Crystal record: Eu5Bi2P2 (Cmce)

The starting structure is that of Tm5Si2Sb2 (Cmce), with Tm replaced by Eu, Si replaced by P, and Sb replaced by Bi.

VASP relaxed the atoms and the lattice in PBE+U, with PBE PAW potentials (P, Eu, Bi), a 520 eV cutoff, Gaussian smearing of 0.1 eV, U = 6 eV on Eu f and 4×4×3 k-points along the computed cell's own vectors. The spins are collinear and spin–orbit coupling is left out, so no moment has an orbital part. An atom's moment is the part within a sphere round it, so the atoms' moments needn't add up to the cell's.

Computing times, on virtual CPUs of a shared server
Method | k-points | Work | Runs | Total CPU time
PBE+U (VASP) | 4×4×3 | 1 cell of 18 atoms, relaxed | 7 | 68 h
A total includes any relaxation, mostly from another method's geometry, and further runs for band edges, spin states, other properties or references, whose cells and meshes can differ.

The PBE+U formation energy is against the pure elements, each relaxed by the same method, and has no fitted corrections. In a test on known compounds, such values lay typically 0.05 eV per atom from measured enthalpies, and over 0.18 in one case of ten. It doesn't show whether the crystal is stable against other compounds.

Property | Method and value
Net spin moment of the 18-atom cell | PBE+U gives 69.84 μB
Formation energy | PBE+U gives −0.933 eV/atom
Volume | PBE+U gives 32.03 Å³ per atom

In PBE+U the state given has parallel spins, and no gap or one of under 0.1 eV. Its spins started with sizes of 7 μB on Eu. The crystal was relaxed from a start with parallel spins. No other order was tried, so the true one is left open. The relaxation kept the symmetry of the atoms and their starting spins. Any distortions of under 0.02 Å were then averaged out.

The crystal is orthorhombic, Cmce (No. 64), with a = 16.465 Å, b = 8.341 Å, c = 8.397 Å. These and the sites are of the conventional cell, and the computed one has 18 atoms.

Element | Site | Position | Spin moment in PBE+U (μB)
P | 8f | 0, 0.3458, 0.1558 | −0.10
Eu | 16g | 0.1180, 0.1537, 0.3453 | 6.72
Eu | 4a | 0, 0, 0 | 6.72
Bi | 8d | 0.2112, 0, 0 | −0.04